Relaxed structures: Ga3PAs2

In Ga3PAs2, one P atom in 5 was replaced by N or Sn. All runs used one cell of 30 atoms, in which the atoms and the lattice relaxed.

N substituting for P in Ga3PAs2 (Imm2), 1 in 5, relaxed in PBEsol (VASP):
30
Lattice="5.8523 -5.8589 2.7555 -5.8523 -5.8589 -2.7555 7.8054 0 -5.5158" pbc="T T T"
Ga 1.964 -5.859 -6.828
P -0.036 -5.859 -5.544
P 3.941 -5.859 -5.511
Ga 3.947 -7.799 -4.191
Ga 7.75 -7.742 -4.17
Ga 7.75 -3.976 -4.17
Ga 3.947 -3.919 -4.191
Ga 0.017 -7.718 -4.136
Ga 0.017 -3.999 -4.136
As 9.776 -7.772 -2.841
As 9.776 -3.945 -2.841
As -1.945 -7.868 -2.737
As 2.013 -7.776 -2.72
As 5.829 -7.787 -2.67
As -1.945 -3.85 -2.737
As 2.013 -3.942 -2.72
As 5.829 -3.931 -2.67
Ga 1.95 -9.816 -1.396
Ga 1.95 -1.902 -1.396
Ga -1.899 -5.859 -1.315
Ga 9.663 -5.859 -1.343
Ga 2.235 -5.859 -1.175
Ga 5.591 -5.859 -1.148
As -0.06 -9.792 -0.032
P 0.098 -5.859 -0.028
N 3.905 -5.859 -0.002
P 7.697 -5.859 0.007
As -0.06 -1.925 -0.032
Ga 3.903 -7.509 1.174
Ga 3.903 -4.208 1.174

Sn substituting for P in Ga3PAs2 (Imm2), 1 in 5, relaxed in PBEsol (VASP):
30
Lattice="5.9918 -5.9354 2.8318 -5.9918 -5.9354 -2.8318 7.9779 0 -5.6398" pbc="T T T"
Ga 1.982 -5.935 -6.994
P 3.95 -5.935 -5.658
P 7.895 -5.935 -5.651
As 8.021 -9.884 -5.616
P 0.023 -5.935 -5.642
As 8.021 -1.987 -5.616
Ga -0.016 -7.894 -4.301
Ga 8.023 -7.854 -4.259
Ga -0.016 -3.977 -4.301
Ga 8.023 -4.017 -4.259
Ga 3.955 -7.827 -4.237
Ga 3.955 -4.044 -4.237
As 6.003 -7.901 -2.879
As 6.003 -3.97 -2.879
As -2.004 -7.889 -2.84
As 1.935 -7.916 -2.848
As 9.966 -7.923 -2.755
As -2.004 -3.982 -2.84
As 1.935 -3.955 -2.848
As 9.966 -3.948 -2.755
Ga 2 -9.945 -1.46
Ga 2 -1.925 -1.46
Ga 1.825 -5.935 -1.408
Ga 6.15 -5.935 -1.411
Ga -2.048 -5.935 -1.342
Ga 10.05 -5.935 -1.309
Sn 3.982 -5.935 -0.043
P 8.065 -5.935 -0.013
Ga 4.005 -7.984 1.516
Ga 4.005 -3.886 1.516
